Relaxed structures: FeNi6

Films of FeNi6 with (10-11) faces were cut to different thicknesses. Each has the bulk's composition, and bare surfaces. Indices refer to the conventional cell of the ordered crystal (R-3). On the cubic axes of the simpler crystal in which Fe and Ni aren't told apart, (10-11) is of the type {531}. The in-plane lattice was held at the bulk's, and all atoms relaxed.

FeNi6 (R-3), spin-polarized, relaxed in PBEsol:
{"group": "R-3", "cell": {"a": 6.503, "c": 6.018}, "sites": [["Fe", "3b", 0, 0, 0.5], ["Ni", "18f", 0.0473, 0.8088, 0.1653]]}

FeNi6 (R-3), spin-polarized, relaxed in r2SCAN+rVV10:
{"group": "R-3", "cell": {"a": 6.519, "c": 6.042}, "sites": [["Fe", "3b", 0, 0, 0.5], ["Ni", "18f", 0.0465, 0.8081, 0.1639]]}

The (10-11) surface of FeNi6 (R-3), 4.1 Å film, spin-polarized, relaxed in r2SCAN:
7
Lattice="4.2839 0.0019 0 -0.713 4.2241 0 0 0 16.5097" pbc="T T F"
Ni 1.422 0.964 6.635
Ni -0.017 2.874 7.114
Ni 3.576 0.605 7.66
Fe 2.143 2.536 8.255
Ni 1.423 0.243 8.85
Ni 0.02 2.197 9.396
Ni 2.864 4.109 9.875

The (10-11) surface of FeNi6 (R-3), 4.1 Å film, spin-polarized, relaxed in PBEsol:
7
Lattice="4.2569 0 0 -0.7104 4.1972 0 0 0 16.5097" pbc="T T F"
Ni 1.4 0.971 6.643
Ni 0.005 2.883 7.115
Ni 3.546 0.608 7.637
Fe 2.128 2.519 8.255
Ni 1.421 0.232 8.872
Ni -0.005 2.155 9.394
Ni 2.857 4.067 9.867

The (10-11) surface of FeNi6 (R-3), 4.1 Å film, spin-polarized, relaxed in r2SCAN+rVV10:
7
Lattice="4.2689 0.0017 0 -0.7107 4.2093 0 0 0 16.5097" pbc="T T F"
Ni 1.42 0.96 6.632
Ni -0.015 2.863 7.113
Ni 3.565 0.602 7.661
Fe 2.135 2.527 8.255
Ni 1.417 0.243 8.848
Ni 0.017 2.189 9.396
Ni 2.85 4.095 9.878

The (10-11) surface of FeNi6 (R-3), 8.2 Å film, spin-polarized, relaxed in r2SCAN:
14
Lattice="4.2839 0.0019 0 -0.713 4.2241 0 0 0 20.6218" pbc="T T F"
Ni 1.426 0.975 6.612
Ni 0.014 2.9 7.092
Ni 3.601 0.623 7.647
Fe 2.157 2.571 8.201
Ni 1.434 0.23 8.831
Ni -0.005 2.166 9.458
Ni 2.856 4.119 10.017
Ni 2.145 1.8 10.604
Ni 0.722 3.751 11.164
Ni -0.003 1.463 11.791
Fe 2.845 3.348 12.421
Ni 2.114 1.072 12.975
Ni 0.704 3.017 13.529
Ni 0.004 0.718 14.01

The (10-11) surface of FeNi6 (R-3), 8.2 Å film, spin-polarized, relaxed in PBEsol:
14
Lattice="4.2569 0 0 -0.7104 4.1972 0 0 0 20.6218" pbc="T T F"
Ni 1.41 0.964 6.636
Ni -0.001 2.874 7.122
Ni 3.559 0.604 7.658
Fe 2.13 2.54 8.224
Ni 1.426 0.23 8.853
Ni -0.008 2.149 9.447
Ni 2.84 4.079 10.017
Ni 2.127 1.8 10.604
Ni 0.718 3.73 11.175
Ni -0.005 1.452 11.769
Fe 2.837 3.338 12.398
Ni 2.119 1.078 12.964
Ni 0.711 3.004 13.5
Ni 0.011 0.717 13.985

The (10-11) surface of FeNi6 (R-3), 8.2 Å film, spin-polarized, relaxed in r2SCAN+rVV10:
14
Lattice="4.2689 0.0017 0 -0.7107 4.2093 0 0 0 20.6218" pbc="T T F"
Ni 1.427 0.966 6.615
Ni 0.013 2.886 7.098
Ni 3.589 0.617 7.654
Fe 2.148 2.559 8.207
Ni 1.429 0.229 8.837
Ni -0.006 2.158 9.459
Ni 2.847 4.103 10.018
Ni 2.136 1.795 10.604
Ni 0.72 3.738 11.163
Ni -0.003 1.458 11.785
Fe 2.835 3.339 12.415
Ni 2.105 1.071 12.968
Ni 0.701 3.011 13.524
Ni -0.002 0.721 14.007

The (10-11) surface of FeNi6 (R-3), 12.3 Å film, spin-polarized, relaxed in r2SCAN:
21
Lattice="4.2839 0.0019 0 -0.713 4.2241 0 0 0 24.734" pbc="T T F"
Ni 1.431 0.969 6.61
Ni 0.011 2.887 7.09
Ni 3.601 0.616 7.633
Fe 2.159 2.572 8.185
Ni 1.437 0.234 8.818
Ni 0 2.168 9.443
Ni 2.856 4.117 9.998
Ni 2.147 1.8 10.603
Ni 0.726 3.75 11.167
Ni 0.018 1.468 11.763
Fe 2.858 3.383 12.367
Ni 2.128 1.072 12.97
Ni 0.707 3.013 13.567
Ni -0.001 0.74 14.131
Ni 2.861 2.648 14.736
Ni 2.146 0.371 15.291
Ni 0.709 2.305 15.916
Fe 3.558 4.193 16.549
Ni 2.828 1.925 17.101
Ni 1.421 3.876 17.644
Ni 0.715 1.571 18.124

The (10-11) surface of FeNi6 (R-3), 12.3 Å film, spin-polarized, relaxed in PBEsol:
21
Lattice="4.2569 0 0 -0.7104 4.1972 0 0 0 24.734" pbc="T T F"
Ni 1.409 0.964 6.638
Ni -0.001 2.873 7.126
Ni 3.556 0.602 7.656
Fe 2.131 2.541 8.222
Ni 1.425 0.233 8.85
Ni -0.006 2.149 9.445
Ni 2.84 4.081 10.016
Ni 2.131 1.798 10.612
Ni 0.717 3.721 11.184
Ni 0.007 1.45 11.774
Fe 2.839 3.36 12.367
Ni 2.124 1.072 12.96
Ni 0.704 2.998 13.55
Ni 0 0.724 14.122
Ni 2.838 2.639 14.718
Ni 2.137 0.373 15.289
Ni 0.706 2.289 15.884
Fe 3.547 4.178 16.512
Ni 2.832 1.92 17.078
Ni 1.422 3.846 17.608
Ni 0.723 1.559 18.096

The (10-11) surface of FeNi6 (R-3), 12.3 Å film, spin-polarized, relaxed in r2SCAN+rVV10:
21
Lattice="4.2689 0.0017 0 -0.7107 4.2093 0 0 0 24.734" pbc="T T F"
Ni 1.433 0.96 6.619
Ni 0.012 2.875 7.102
Ni 3.592 0.611 7.647
Fe 2.151 2.56 8.198
Ni 1.433 0.232 8.829
Ni 0 2.16 9.45
Ni 2.847 4.102 10.005
Ni 2.14 1.794 10.608
Ni 0.724 3.736 11.171
Ni 0.017 1.461 11.766
Fe 2.848 3.371 12.367
Ni 2.121 1.069 12.968
Ni 0.704 3.003 13.563
Ni -0.001 0.736 14.126
Ni 2.849 2.64 14.728
Ni 2.138 0.371 15.284
Ni 0.706 2.298 15.905
Fe 3.545 4.181 16.536
Ni 2.815 1.921 17.087
Ni 1.415 3.865 17.632
Ni 0.705 1.57 18.115
